Relaxed structures: YIr2O6

The outermost plane of O on both faces of a (11-20) film of YIr2O6 was replaced by C, N or S. The film has 36 atoms in its cell. They relaxed, at the in-plane lattice that an earlier step gave it.

A (11-20) film of YIr2O6, about 10 Å thick (on the ordered crystal's own axes), spin-polarized, not the ground state, relaxed in PBEsol:
36
Lattice="4.7512 0 0 0 8.9879 0 0 0 22.6427" pbc="T T F"
O 1.04 2.801 6.528
O 1.04 6.187 6.528
O 1.437 0 6.58
Ir 2.062 1.563 7.43
Ir 2.062 7.425 7.43
Y 4.739 4.494 7.501
O 3.114 0 8.147
O 3.194 2.997 8.25
O 3.194 5.991 8.25
O 1.271 1.767 9.197
O 1.271 7.221 9.197
O 1.087 4.494 9.321
Y 4.607 0 9.912
Ir 2.346 3.143 10.079
Ir 2.346 5.845 10.079
O 3.356 1.621 10.804
O 3.356 7.367 10.804
O 3.525 4.494 10.977
O 1.227 0 11.665
O 1.395 2.873 11.839
O 1.395 6.115 11.839
Ir 2.405 1.351 12.564
Ir 2.405 7.637 12.564
Y 0.145 4.494 12.731
O 3.664 0 13.322
O 3.481 2.727 13.446
O 3.481 6.261 13.446
O 1.557 1.497 14.393
O 1.557 7.491 14.393
O 1.638 4.494 14.496
Y 0.012 0 15.142
Ir 2.689 2.931 15.212
Ir 2.689 6.057 15.212
O 3.712 1.693 16.115
O 3.314 4.494 16.062
O 3.712 7.295 16.115

A (11-20) film of YIr2O6, about 10 Å thick (on the ordered crystal's own axes), spin-polarized, not the ground state, relaxed in r2SCAN (doubtful):
36
Lattice="4.7512 0 0 0 8.9879 0 0 0 22.6427" pbc="T T F"
O 1.445 0 6.492
O 1.08 2.791 6.482
O 1.08 6.197 6.482
Ir 2.076 1.549 7.386
Ir 2.076 7.439 7.386
Y 4.718 4.494 7.498
O 3.194 0 8.09
O 3.225 2.966 8.217
O 3.225 6.022 8.217
O 1.289 1.746 9.152
O 1.289 7.242 9.152
O 1.115 4.494 9.268
Y 4.608 0 9.912
Ir 2.357 3.135 10.059
Ir 2.357 5.853 10.059
O 3.351 1.618 10.816
O 3.351 7.37 10.816
O 3.525 4.494 10.972
O 1.226 0 11.671
O 1.401 2.876 11.827
O 1.401 6.112 11.827
Ir 2.394 1.359 12.583
Ir 2.394 7.629 12.583
Y 0.143 4.494 12.731
O 3.636 0 13.375
O 3.462 2.748 13.49
O 3.462 6.24 13.49
O 1.526 1.528 14.426
O 1.526 7.46 14.426
O 1.557 4.494 14.553
Y 0.033 0 15.145
Ir 2.675 2.945 15.257
Ir 2.675 6.043 15.257
O 3.671 1.703 16.161
O 3.306 4.494 16.15
O 3.671 7.285 16.161

A (11-20) film of YIr2O6, about 10 Å thick (on the ordered crystal's own axes), with C for the outermost O, relaxed in PBEsol:
36
Lattice="4.7512 0 0 0 8.9879 0 0 0 22.5861" pbc="T T F"
C 0.828 2.402 6.134
C 0.828 6.586 6.134
C 2.466 0 7.172
Ir 2.026 1.904 7.225
Ir 2.026 7.083 7.225
Y 4.621 4.494 7.457
O 3.506 0 7.908
O 3.229 3.124 8.246
O 3.229 5.864 8.246
O 1.242 1.739 9.166
O 1.073 4.494 9.197
O 1.242 7.249 9.166
Y 4.73 0 9.944
Ir 2.291 3.132 10.041
Ir 2.291 5.856 10.041
O 3.352 1.642 10.773
O 3.352 7.346 10.773
O 3.488 4.494 10.886
O 1.263 0 11.7
O 1.399 2.852 11.813
O 1.399 6.136 11.813
Ir 2.46 1.362 12.545
Ir 2.46 7.626 12.545
Y 0.021 4.494 12.642
O 3.679 0 13.389
O 3.509 2.755 13.42
O 3.509 6.232 13.42
O 1.522 1.37 14.34
O 1.522 7.618 14.34
O 1.245 4.494 14.678
Y 0.131 0 15.129
Ir 2.725 2.59 15.361
C 2.285 4.494 15.414
Ir 2.725 6.398 15.361
C 3.923 2.092 16.452
C 3.923 6.896 16.452

A (11-20) film of YIr2O6, about 10 Å thick (on the ordered crystal's own axes), with C for the outermost O, relaxed in r2SCAN:
36
Lattice="4.7512 0 0 0 8.9879 0 0 0 22.5861" pbc="T T F"
C 0.856 2.397 6.093
C 0.856 6.591 6.093
C 2.487 0 7.136
Ir 2.045 1.906 7.186
Ir 2.045 7.081 7.186
Y 4.627 4.494 7.443
O 3.525 0 7.861
O 3.227 3.127 8.225
O 3.227 5.861 8.225
O 1.252 1.737 9.132
O 1.252 7.251 9.132
O 1.064 4.494 9.199
Y 4.733 0 9.935
Ir 2.291 3.135 10.035
Ir 2.291 5.853 10.035
O 3.352 1.64 10.767
O 3.352 7.348 10.767
O 3.485 4.494 10.898
O 1.266 0 11.688
O 1.399 2.854 11.819
O 1.399 6.134 11.819
Ir 2.46 1.359 12.551
Ir 2.46 7.629 12.551
Y 0.018 4.494 12.651
O 3.687 0 13.388
O 3.499 2.757 13.455
O 3.499 6.231 13.455
O 1.524 1.367 14.361
O 1.524 7.621 14.361
O 1.226 4.494 14.725
Y 0.124 0 15.143
Ir 2.706 2.588 15.4
Ir 2.706 6.4 15.4
C 2.265 4.494 15.45
C 3.895 2.097 16.493
C 3.895 6.89 16.493

A (11-20) film of YIr2O6, about 10 Å thick (on the ordered crystal's own axes), with N for the outermost O, relaxed in PBEsol:
36
Lattice="4.7512 0 0 0 8.9879 0 0 0 22.5861" pbc="T T F"
N 0.932 0 6.429
N 0.765 2.855 6.496
N 0.765 6.133 6.496
Ir 1.539 1.533 7.221
Ir 1.539 7.455 7.221
O 2.821 0 7.912
Y 4.255 4.494 7.901
O 3.056 2.674 8.11
O 3.056 6.314 8.11
O 1.274 4.494 9.114
O 1.025 1.594 9.205
O 1.025 7.394 9.205
Y 4.207 0 9.502
Ir 2.236 2.945 9.923
Ir 2.236 6.043 9.923
O 3.436 4.494 10.178
O 3.264 1.549 10.833
O 3.264 7.439 10.833
O 1.487 2.945 11.753
O 1.487 6.043 11.753
O 1.315 0 12.408
Ir 2.515 1.549 12.663
Ir 2.515 7.439 12.663
Y 0.544 4.494 13.084
O 3.726 2.9 13.381
O 3.726 6.088 13.381
O 3.477 0 13.472
O 1.695 1.82 14.476
O 1.695 7.168 14.476
Y 0.496 0 14.685
O 1.931 4.494 14.674
Ir 3.212 2.961 15.365
Ir 3.212 6.027 15.365
N 3.986 1.639 16.09
N 3.986 7.349 16.09
N 3.819 4.494 16.157

A (11-20) film of YIr2O6, about 10 Å thick (on the ordered crystal's own axes), with N for the outermost O, relaxed in r2SCAN:
36
Lattice="4.7512 0 0 0 8.9879 0 0 0 22.5861" pbc="T T F"
N 1.053 0 6.416
N 0.916 2.845 6.435
N 0.916 6.143 6.435
Ir 1.657 1.538 7.199
Ir 1.657 7.45 7.199
O 2.932 0 7.94
Y 4.341 4.494 7.863
O 3.155 2.679 8.118
O 3.155 6.309 8.118
O 1.354 4.494 9.065
O 1.103 1.593 9.17
O 1.103 7.395 9.17
Y 4.284 0 9.563
Ir 2.295 2.947 9.924
Ir 2.295 6.04 9.924
O 3.49 4.494 10.218
O 3.301 1.556 10.87
O 3.301 7.432 10.87
O 1.45 2.938 11.716
O 1.45 6.05 11.716
O 1.262 0 12.368
Ir 2.457 1.547 12.662
Ir 2.457 7.441 12.662
Y 0.468 4.494 13.023
O 3.648 2.901 13.416
O 3.648 6.087 13.416
O 3.398 0 13.522
O 1.596 1.815 14.468
O 1.596 7.173 14.468
O 1.819 4.494 14.646
Y 0.41 0 14.723
Ir 3.094 2.956 15.387
Ir 3.094 6.032 15.387
N 3.836 1.649 16.152
N 3.698 4.494 16.17
N 3.836 7.339 16.152

A (11-20) film of YIr2O6, about 10 Å thick (on the ordered crystal's own axes), with S for the outermost O, relaxed in PBEsol:
36
Lattice="4.7512 0 0 0 8.9879 0 0 0 22.5861" pbc="T T F"
S 1.581 3.287 5.992
S 1.581 5.701 5.992
S 1.386 0 6.113
Ir 2.268 1.675 7.346
Ir 2.268 7.313 7.346
Y 4.732 4.494 7.98
O 3.179 0 8.057
O 3.431 2.922 8.545
O 3.431 6.065 8.545
O 1.331 1.735 9.091
O 1.331 7.253 9.091
O 1.475 4.494 9.484
Y 0.013 0 9.662
Ir 2.422 2.946 10.232
Ir 2.422 6.042 10.232
O 3.583 1.479 10.834
O 3.583 7.509 10.834
O 3.426 4.494 11.072
O 1.326 0 11.514
O 1.168 3.015 11.752
O 1.168 5.972 11.752
Ir 2.329 1.548 12.354
Ir 2.329 7.44 12.354
Y 4.738 4.494 12.924
O 3.276 0 13.102
O 3.42 2.759 13.495
O 3.42 6.229 13.495
O 1.32 1.572 14.041
O 1.32 7.416 14.041
O 1.572 4.494 14.529
Y 0.019 0 14.606
Ir 2.484 2.819 15.24
Ir 2.484 6.169 15.24
S 3.365 4.494 16.473
S 3.17 1.207 16.594
S 3.17 7.781 16.594

A (11-20) film of YIr2O6, about 10 Å thick (on the ordered crystal's own axes), with S for the outermost O, relaxed in r2SCAN:
36
Lattice="4.7512 0 0 0 8.9879 0 0 0 22.5861" pbc="T T F"
S 1.584 3.284 5.954
S 1.584 5.704 5.954
S 1.345 0 6.099
Ir 2.27 1.675 7.329
Ir 2.27 7.313 7.329
Y 4.734 4.494 7.971
O 3.166 0 8.058
O 3.437 2.917 8.538
O 3.437 6.07 8.538
O 1.321 1.748 9.048
O 1.321 7.24 9.048
O 1.483 4.494 9.471
Y 0.018 0 9.656
Ir 2.423 2.942 10.231
Ir 2.423 6.046 10.231
O 3.589 1.481 10.839
O 3.589 7.507 10.839
O 3.424 4.494 11.085
O 1.327 0 11.501
O 1.162 3.013 11.747
O 1.162 5.975 11.747
Ir 2.328 1.552 12.355
Ir 2.328 7.436 12.355
Y 4.733 4.494 12.93
O 3.268 0 13.115
O 3.43 2.746 13.538
O 3.43 6.242 13.538
O 1.314 1.577 14.048
O 1.314 7.411 14.048
O 1.586 4.494 14.528
Y 0.017 0 14.615
Ir 2.481 2.819 15.257
Ir 2.481 6.169 15.257
S 3.406 4.494 16.487
S 3.167 1.21 16.632
S 3.167 7.778 16.632
